Relaxed structures: Ti2NbN3

Biaxial strain was applied to Ti2NbN3 in the (001) plane. Positive strain is tensile. The atoms and the rest of the lattice relaxed, so that the only stress is the imposed one.

Ti2NbN3 (I4/mmm), +0.75% biaxial strain in the (001) plane, relaxed in r2SCAN (VASP):
{"group": "I4/mmm", "cell": {"a": 3.07, "c": 12.844}, "sites": [["N", "2b", 0, 0, 0.5], ["N", "4e", 0, 0, 0.1695], ["Nb", "2a", 0, 0, 0], ["Ti", "4e", 0, 0, 0.3315]]}

Ti2NbN3 (I4/mmm), +0.75% biaxial strain in the (001) plane, relaxed in PBEsol (Quantum ESPRESSO):
{"group": "I4/mmm", "cell": {"a": 3.046, "c": 12.747}, "sites": [["N", "2b", 0, 0, 0.5], ["N", "4e", 0, 0, 0.1696], ["Nb", "2a", 0, 0, 0], ["Ti", "4e", 0, 0, 0.3314]]}

Ti2NbN3 (I4/mmm), +0.75% biaxial strain in the (001) plane, relaxed in LDA (VASP):
{"group": "I4/mmm", "cell": {"a": 3.028, "c": 12.672}, "sites": [["N", "2b", 0, 0, 0.5], ["N", "4e", 0, 0, 0.1695], ["Nb", "2a", 0, 0, 0], ["Ti", "4e", 0, 0, 0.3311]]}

Ti2NbN3 (I4/mmm), +1.5% biaxial strain in the (001) plane, relaxed in r2SCAN (VASP):
{"group": "I4/mmm", "cell": {"a": 3.093, "c": 12.804}, "sites": [["N", "2b", 0, 0, 0.5], ["N", "4e", 0, 0, 0.1696], ["Nb", "2a", 0, 0, 0], ["Ti", "4e", 0, 0, 0.3315]]}

Ti2NbN3 (I4/mmm), +1.5% biaxial strain in the (001) plane, relaxed in PBEsol (Quantum ESPRESSO):
{"group": "I4/mmm", "cell": {"a": 3.069, "c": 12.71}, "sites": [["N", "2b", 0, 0, 0.5], ["N", "4e", 0, 0, 0.1696], ["Nb", "2a", 0, 0, 0], ["Ti", "4e", 0, 0, 0.3315]]}

Ti2NbN3 (I4/mmm), +1.5% biaxial strain in the (001) plane, relaxed in LDA (VASP):
{"group": "I4/mmm", "cell": {"a": 3.051, "c": 12.637}, "sites": [["N", "2b", 0, 0, 0.5], ["N", "4e", 0, 0, 0.1696], ["Nb", "2a", 0, 0, 0], ["Ti", "4e", 0, 0, 0.3312]]}

Ti2NbN3 (I4/mmm), +2.25% biaxial strain in the (001) plane, relaxed in r2SCAN (VASP):
{"group": "I4/mmm", "cell": {"a": 3.116, "c": 12.764}, "sites": [["N", "2b", 0, 0, 0.5], ["N", "4e", 0, 0, 0.1696], ["Nb", "2a", 0, 0, 0], ["Ti", "4e", 0, 0, 0.3316]]}

Ti2NbN3 (I4/mmm), +2.25% biaxial strain in the (001) plane, relaxed in PBEsol (Quantum ESPRESSO):
{"group": "I4/mmm", "cell": {"a": 3.092, "c": 12.674}, "sites": [["N", "2b", 0, 0, 0.5], ["N", "4e", 0, 0, 0.1697], ["Nb", "2a", 0, 0, 0], ["Ti", "4e", 0, 0, 0.3316]]}

Ti2NbN3 (I4/mmm), +2.25% biaxial strain in the (001) plane, relaxed in LDA (VASP):
{"group": "I4/mmm", "cell": {"a": 3.073, "c": 12.602}, "sites": [["N", "2b", 0, 0, 0.5], ["N", "4e", 0, 0, 0.1696], ["Nb", "2a", 0, 0, 0], ["Ti", "4e", 0, 0, 0.3313]]}

Ti2NbN3 (I4/mmm), +2.25% biaxial strain in the (001) plane, other dimensions held, relaxed in r2SCAN (VASP):
{"group": "I4/mmm", "cell": {"a": 3.116, "c": 12.887}, "sites": [["N", "2b", 0, 0, 0.5], ["N", "4e", 0, 0, 0.1695], ["Nb", "2a", 0, 0, 0], ["Ti", "4e", 0, 0, 0.3314]]}

Ti2NbN3 (I4/mmm), +2.25% biaxial strain in the (001) plane, other dimensions held, relaxed in PBEsol (Quantum ESPRESSO):
{"group": "I4/mmm", "cell": {"a": 3.092, "c": 12.784}, "sites": [["N", "2b", 0, 0, 0.5], ["N", "4e", 0, 0, 0.1695], ["Nb", "2a", 0, 0, 0], ["Ti", "4e", 0, 0, 0.3313]]}

Ti2NbN3 (I4/mmm), +2.25% biaxial strain in the (001) plane, other dimensions held, relaxed in LDA (VASP):
{"group": "I4/mmm", "cell": {"a": 3.073, "c": 12.708}, "sites": [["N", "2b", 0, 0, 0.5], ["N", "4e", 0, 0, 0.1695], ["Nb", "2a", 0, 0, 0], ["Ti", "4e", 0, 0, 0.3311]]}
